Relaxed structures: Ni2ZnGe

One point defect at a time was put into Ni2ZnGe: Ni vacancy; Ni-on-Zn antisite; Ge vacancy. The perfect cell has 32 atoms. Its lattice was held, and the atoms relaxed.

Ni2ZnGe (Fm-3m), relaxed in r2SCAN:
{"group": "Fm-3m", "cell": {"a": 5.736}, "sites": [["Ge", "4b", 0, 0, 0.5], ["Ni", "8c", 0.25, 0.25, 0.25], ["Zn", "4a", 0, 0, 0]]}

A neutral Ni vacancy in Ni2ZnGe (Fm-3m), 32-atom cell, relaxed in r2SCAN:
{"group": "F-43m", "cell": {"a": 11.472}, "sites": [["Ge", "16e", 0.1245, 0.1245, 0.8755], ["Ge", "16e", 0.1257, 0.1257, 0.3743], ["Ni", "4b", 0, 0, 0.5], ["Ni", "4c", 0.25, 0.25, 0.25], ["Ni", "4d", 0.25, 0.25, 0.75], ["Ni", "24f", 0, 0, 0.2533], ["Ni", "24g", 0.004, 0.25, 0.25], ["Zn", "16e", 0.1181, 0.1181, 0.1181], ["Zn", "16e", 0.1263, 0.1263, 0.6263]]}

A neutral Ni vacancy in Ni2ZnGe (Fm-3m), 32-atom cell, relaxed in PBEsol:
{"group": "F-43m", "cell": {"a": 11.446}, "sites": [["Ge", "16e", 0.1242, 0.1242, 0.8758], ["Ge", "16e", 0.1258, 0.1258, 0.3742], ["Ni", "4b", 0, 0, 0.5], ["Ni", "4c", 0.25, 0.25, 0.25], ["Ni", "4d", 0.25, 0.25, 0.75], ["Ni", "24f", 0, 0, 0.2538], ["Ni", "24g", 0.0041, 0.25, 0.25], ["Zn", "16e", 0.1178, 0.1178, 0.1178], ["Zn", "16e", 0.1264, 0.1264, 0.6264]]}

A neutral Ni-on-Zn antisite in Ni2ZnGe (Fm-3m), 32-atom cell, relaxed in r2SCAN:
{"group": "Fm-3m", "cell": {"a": 11.472}, "sites": [["Ge", "8c", 0.25, 0.25, 0.25], ["Ge", "24e", 0, 0, 0.2454], ["Ni", "4a", 0, 0, 0], ["Ni", "32f", 0.1242, 0.1242, 0.3758], ["Ni", "32f", 0.1256, 0.1256, 0.1256], ["Zn", "4b", 0, 0, 0.5], ["Zn", "24d", 0, 0.25, 0.25]]}

A neutral Ni-on-Zn antisite in Ni2ZnGe (Fm-3m), 32-atom cell, relaxed in PBEsol:
{"group": "Fm-3m", "cell": {"a": 11.446}, "sites": [["Ge", "8c", 0.25, 0.25, 0.25], ["Ge", "24e", 0, 0, 0.2451], ["Ni", "4a", 0, 0, 0], ["Ni", "32f", 0.1242, 0.1242, 0.3758], ["Ni", "32f", 0.1258, 0.1258, 0.1258], ["Zn", "4b", 0, 0, 0.5], ["Zn", "24d", 0, 0.25, 0.25]]}

A neutral Ge vacancy in Ni2ZnGe (Fm-3m), 32-atom cell, relaxed in r2SCAN:
{"group": "Fm-3m", "cell": {"a": 11.472}, "sites": [["Ge", "4a", 0, 0, 0], ["Ge", "24d", 0, 0.25, 0.25], ["Ni", "32f", 0.1239, 0.1239, 0.1239], ["Ni", "32f", 0.1278, 0.1278, 0.3722], ["Zn", "8c", 0.25, 0.25, 0.25], ["Zn", "24e", 0, 0, 0.2586]]}
